Relaxed structures: Pu2TaRh9

Films of Pu2TaRh9 with (0001) faces were cut to different thicknesses. Each has the bulk's composition, and bare surfaces. Indices refer to the conventional cell of the ordered crystal (P-3m1). On the cubic axes of the simpler crystal in which Ta and Pu aren't told apart, (0001) is of the type {111}. The in-plane lattice was held at the bulk's, and all atoms relaxed.

Pu2TaRh9 (P-3m1), relaxed in r2SCAN:
{"group": "P-3m1", "cell": {"a": 5.561, "c": 6.824}, "sites": [["Pu", "2d", "1/3", "2/3", 0.6723], ["Rh", "3e", 0, 0.5, 0], ["Rh", "6i", 0.1656, 0.3311, 0.3303], ["Ta", "1a", 0, 0, 0]]}

Pu2TaRh9 (P-3m1), relaxed in LDA:
{"group": "P-3m1", "cell": {"a": 5.477, "c": 6.741}, "sites": [["Pu", "2d", "1/3", "2/3", 0.6724], ["Rh", "3e", 0, 0.5, 0], ["Rh", "6i", 0.1663, 0.3325, 0.3309], ["Ta", "1a", 0, 0, 0]]}

Pu2TaRh9 (P-3m1), relaxed in r2SCAN+D3(BJ)-ATM:
{"group": "P-3m1", "cell": {"a": 5.547, "c": 6.807}, "sites": [["Pu", "2d", "1/3", "2/3", 0.6724], ["Rh", "3e", 0, 0.5, 0], ["Rh", "6i", 0.1656, 0.3313, 0.3305], ["Ta", "1a", 0, 0, 0]]}

The (0001) surface of Pu2TaRh9 (P-3m1), 6.8 Å film, relaxed in r2SCAN:
12
Lattice="5.5601 0 0 -2.78 4.8152 0 0 0 17.4933" pbc="T T F"
Pu 0 3.21 6.343
Rh 1.356 0.783 6.59
Rh 4.204 0.783 6.59
Rh 2.78 3.249 6.59
Ta 0 0 8.747
Rh 2.78 0 8.747
Rh -1.39 2.408 8.747
Rh 1.39 2.408 8.747
Rh 0 1.566 10.904
Rh -1.424 4.032 10.904
Rh 1.424 4.032 10.904
Pu 2.78 1.605 11.15

The (0001) surface of Pu2TaRh9 (P-3m1), 6.8 Å film, relaxed in PBEsol:
12
Lattice="5.5153 0 0 -2.7577 4.7764 0 0 0 17.4933" pbc="T T F"
Pu 0 3.184 6.399
Rh 1.354 0.782 6.588
Rh 4.162 0.782 6.588
Rh 2.758 3.213 6.588
Ta 0 0 8.747
Rh 2.758 0 8.747
Rh -1.379 2.388 8.747
Rh 1.379 2.388 8.747
Rh 0 1.563 10.905
Rh -1.404 3.995 10.905
Rh 1.404 3.995 10.905
Pu 2.758 1.592 11.094

The (0001) surface of Pu2TaRh9 (P-3m1), 6.8 Å film, relaxed in LDA:
12
Lattice="5.4765 0 0 -2.7382 4.7428 0 0 0 17.4933" pbc="T T F"
Pu 0 3.162 6.42
Rh 1.345 0.776 6.602
Rh 4.132 0.776 6.602
Rh 2.738 3.19 6.602
Ta 0 0 8.747
Rh 2.738 0 8.747
Rh -1.369 2.371 8.747
Rh 1.369 2.371 8.747
Rh 0 1.553 10.891
Rh -1.394 3.966 10.891
Rh 1.394 3.966 10.891
Pu 2.738 1.581 11.073

The (0001) surface of Pu2TaRh9 (P-3m1), 6.8 Å film, relaxed in r2SCAN+D3(BJ)-ATM:
12
Lattice="5.5471 0 0 -2.7735 4.8039 0 0 0 17.4933" pbc="T T F"
Pu 0 3.203 6.347
Rh 1.354 0.782 6.591
Rh 4.193 0.782 6.591
Rh 2.774 3.241 6.591
Ta 0 0 8.747
Rh 2.774 0 8.747
Rh -1.387 2.402 8.747
Rh 1.387 2.402 8.747
Rh 0 1.563 10.902
Rh -1.42 4.022 10.902
Rh 1.42 4.022 10.902
Pu 2.774 1.601 11.146

The (0001) surface of Pu2TaRh9 (P-3m1), 13.6 Å film, relaxed in r2SCAN:
24
Lattice="5.5601 0 0 -2.78 4.8152 0 0 0 24.277" pbc="T T F"
Pu 0 3.21 6.331
Rh 1.354 0.781 6.573
Rh 4.206 0.781 6.573
Rh 2.78 3.252 6.573
Ta 0 0 8.722
Rh -1.389 2.408 8.737
Rh 1.389 2.408 8.737
Rh 0 4.815 8.737
Rh 0 1.603 10.983
Pu 2.78 1.605 10.967
Rh -1.392 4.014 10.983
Rh 1.392 4.014 10.983
Rh 1.388 0.801 13.294
Rh 4.172 0.801 13.294
Pu 0 3.21 13.31
Rh 2.78 3.212 13.294
Rh 2.78 0.001 15.54
Rh 1.391 2.407 15.54
Rh 4.169 2.407 15.54
Ta 0 0 15.555
Rh 0 1.563 17.704
Rh -1.426 4.034 17.704
Rh 1.426 4.034 17.704
Pu 2.78 1.605 17.946

The (0001) surface of Pu2TaRh9 (P-3m1), 13.6 Å film, relaxed in PBEsol:
24
Lattice="5.5153 0 0 -2.7577 4.7764 0 0 0 24.277" pbc="T T F"
Pu 0 3.184 6.397
Rh 1.351 0.78 6.6
Rh 4.165 0.78 6.6
Rh 2.758 3.217 6.6
Ta 0 0 8.735
Rh -1.369 2.394 8.758
Rh 1.369 2.394 8.758
Rh 0 4.765 8.758
Rh 0 1.598 11.011
Pu 2.758 1.592 10.951
Rh -1.374 3.978 11.011
Rh 1.374 3.978 11.011
Rh 1.384 0.799 13.266
Rh 4.132 0.799 13.266
Pu 0 3.184 13.326
Rh 2.758 3.179 13.266
Ta 0 0 15.542
Rh 2.758 0.012 15.519
Rh 1.389 2.382 15.519
Rh 4.127 2.382 15.519
Rh 0 1.559 17.677
Rh -1.407 3.997 17.677
Rh 1.407 3.997 17.677
Pu 2.758 1.592 17.88

The (0001) surface of Pu2TaRh9 (P-3m1), 13.6 Å film, relaxed in LDA:
24
Lattice="5.4765 0 0 -2.7382 4.7428 0 0 0 24.277" pbc="T T F"
Pu 0 3.162 6.438
Rh 1.342 0.775 6.638
Rh 4.135 0.775 6.638
Rh 2.738 3.194 6.638
Ta 0 0 8.759
Rh -1.359 2.377 8.781
Rh 1.359 2.377 8.781
Rh 0 4.731 8.781
Rh 0 1.587 11.02
Pu 2.738 1.581 10.958
Rh -1.364 3.949 11.02
Rh 1.364 3.949 11.02
Rh 1.374 0.793 13.257
Rh 4.102 0.793 13.257
Pu 0 3.162 13.319
Rh 2.738 3.156 13.257
Ta 0 0 15.518
Rh 2.738 0.012 15.496
Rh 1.379 2.366 15.496
Rh 4.097 2.366 15.496
Rh 0 1.549 17.639
Rh -1.397 3.968 17.639
Rh 1.397 3.968 17.639
Pu 2.738 1.581 17.839

The (0001) surface of Pu2TaRh9 (P-3m1), 13.6 Å film, relaxed in r2SCAN+D3(BJ)-ATM:
24
Lattice="5.5471 0 0 -2.7735 4.8039 0 0 0 24.277" pbc="T T F"
Pu 0 3.203 6.342
Rh 1.351 0.78 6.582
Rh 4.196 0.78 6.582
Rh 2.774 3.243 6.582
Ta 0 0 8.73
Rh 2.774 0 8.746
Rh -1.386 2.402 8.746
Rh 1.386 2.402 8.746
Rh 0 1.599 10.987
Pu 2.774 1.601 10.971
Rh -1.389 4.004 10.987
Rh 1.389 4.004 10.987
Rh 1.385 0.8 13.29
Rh 4.162 0.8 13.29
Pu 0 3.203 13.306
Rh 2.774 3.205 13.29
Ta 0 0 15.547
Rh 2.774 0 15.531
Rh -1.387 2.402 15.531
Rh 1.387 2.402 15.531
Rh 0 1.56 17.695
Rh -1.422 4.024 17.695
Rh 1.422 4.024 17.695
Pu 2.774 1.601 17.935

The (0001) surface of Pu2TaRh9 (P-3m1), 20.4 Å film, relaxed in r2SCAN:
36
Lattice="5.5601 0 0 -2.78 4.8152 0 0 0 31.0608" pbc="T T F"
Pu 0 3.21 6.313
Rh 1.353 0.781 6.552
Rh 4.207 0.781 6.552
Rh 2.78 3.253 6.552
Ta 0 0 8.706
Rh 2.78 0 8.716
Rh -1.39 2.407 8.716
Rh 1.39 2.407 8.716
Pu 2.78 1.605 10.947
Rh 0 1.602 10.963
Rh -1.393 4.014 10.963
Rh 1.393 4.014 10.963
Rh 1.379 0.796 13.276
Rh 4.181 0.796 13.276
Pu 0 3.21 13.295
Rh 2.78 3.222 13.276
Ta 0 0 15.53
Rh 2.78 0 15.53
Rh -1.39 2.408 15.53
Rh 1.39 2.408 15.53
Rh 0 1.593 17.784
Pu 2.78 1.605 17.766
Rh -1.401 4.019 17.784
Rh 1.401 4.019 17.784
Rh 1.387 0.801 20.098
Rh 4.173 0.801 20.098
Pu 0 3.21 20.114
Rh 2.78 3.213 20.098
Rh 2.78 0 22.345
Rh -1.39 2.408 22.345
Rh 1.39 2.408 22.345
Ta 0 0 22.355
Rh 0 1.563 24.509
Rh -1.427 4.034 24.509
Rh 1.427 4.034 24.509
Pu 2.78 1.605 24.748

The (0001) surface of Pu2TaRh9 (P-3m1), 20.4 Å film, relaxed in PBEsol:
36
Lattice="5.5153 0 0 -2.7577 4.7764 0 0 0 31.0608" pbc="T T F"
Pu 0 3.184 6.397
Rh 1.351 0.78 6.596
Rh 4.165 0.78 6.596
Rh 2.758 3.217 6.596
Ta 0 0 8.732
Rh -1.368 2.394 8.752
Rh 1.368 2.394 8.752
Rh 0 4.764 8.752
Rh 0 1.596 11.009
Pu 2.758 1.592 10.951
Rh -1.376 3.979 11.009
Rh 1.376 3.979 11.009
Rh 1.376 0.794 13.286
Rh 4.139 0.794 13.286
Pu 0 3.184 13.307
Rh 2.758 3.188 13.286
Ta 0 0 15.53
Rh 2.758 0 15.53
Rh -1.379 2.388 15.53
Rh 1.379 2.388 15.53
Rh 0 1.589 17.775
Pu 2.758 1.592 17.754
Rh -1.382 3.982 17.775
Rh 1.382 3.982 17.775
Rh 1.382 0.798 20.052
Rh 4.134 0.798 20.052
Pu 0 3.184 20.11
Rh 2.758 3.181 20.052
Ta 0 0 22.328
Rh 2.758 0.012 22.308
Rh 1.389 2.382 22.308
Rh 4.126 2.382 22.308
Rh 0 1.559 24.465
Rh -1.407 3.997 24.465
Rh 1.407 3.997 24.465
Pu 2.758 1.592 24.664

The (0001) surface of Pu2TaRh9 (P-3m1), 20.4 Å film, relaxed in LDA:
36
Lattice="5.4765 0 0 -2.7382 4.7428 0 0 0 31.0608" pbc="T T F"
Pu 0 3.162 6.462
Rh 1.342 0.775 6.658
Rh 4.135 0.775 6.658
Rh 2.738 3.194 6.658
Ta 0 0 8.78
Rh -1.358 2.378 8.798
Rh 1.358 2.378 8.798
Rh 0 4.73 8.798
Rh 0 1.585 11.041
Pu 2.738 1.581 10.981
Rh -1.366 3.95 11.041
Rh 1.366 3.95 11.041
Rh 1.367 0.789 13.3
Rh 4.11 0.789 13.3
Pu 0 3.162 13.322
Rh 2.738 3.165 13.3
Ta 0 0 15.53
Rh 2.738 0 15.53
Rh -1.369 2.371 15.53
Rh 1.369 2.371 15.53
Pu 2.738 1.581 17.739
Rh 0 1.578 17.76
Rh -1.372 3.954 17.76
Rh 1.372 3.954 17.76
Rh 1.373 0.792 20.02
Rh 4.104 0.792 20.02
Rh 2.738 3.158 20.02
Pu 0 3.162 20.079
Ta 0 0 22.281
Rh 2.738 0.013 22.262
Rh 1.38 2.365 22.262
Rh 4.096 2.365 22.262
Rh 0 1.549 24.403
Rh -1.397 3.968 24.403
Rh 1.397 3.968 24.403
Pu 2.738 1.581 24.599

The (0001) surface of Pu2TaRh9 (P-3m1), 20.4 Å film, relaxed in r2SCAN+D3(BJ)-ATM:
36
Lattice="5.5471 0 0 -2.7735 4.8039 0 0 0 31.0608" pbc="T T F"
Pu 0 3.203 6.333
Rh 1.351 0.78 6.57
Rh 4.196 0.78 6.57
Rh 2.774 3.244 6.57
Ta 0 0 8.723
Rh 2.774 0 8.733
Rh -1.387 2.402 8.733
Rh 1.387 2.402 8.733
Rh 0 1.598 10.974
Pu 2.774 1.601 10.959
Rh -1.389 4.005 10.974
Rh 1.389 4.005 10.974
Rh 1.377 0.795 13.28
Rh 4.17 0.795 13.28
Pu 0 3.203 13.3
Rh 2.774 3.214 13.28
Ta 0 0 15.53
Rh 2.774 0 15.53
Rh -1.387 2.402 15.53
Rh 1.387 2.402 15.53
Rh 0 1.59 17.781
Pu 2.774 1.601 17.761
Rh -1.397 4.009 17.781
Rh 1.397 4.009 17.781
Rh 1.384 0.799 20.087
Rh 4.163 0.799 20.087
Pu 0 3.203 20.101
Rh 2.774 3.205 20.087
Ta 0 0 22.338
Rh 2.774 0 22.328
Rh -1.386 2.402 22.328
Rh 1.386 2.402 22.328
Rh 0 1.56 24.491
Rh -1.422 4.024 24.491
Rh 1.422 4.024 24.491
Pu 2.774 1.601 24.728
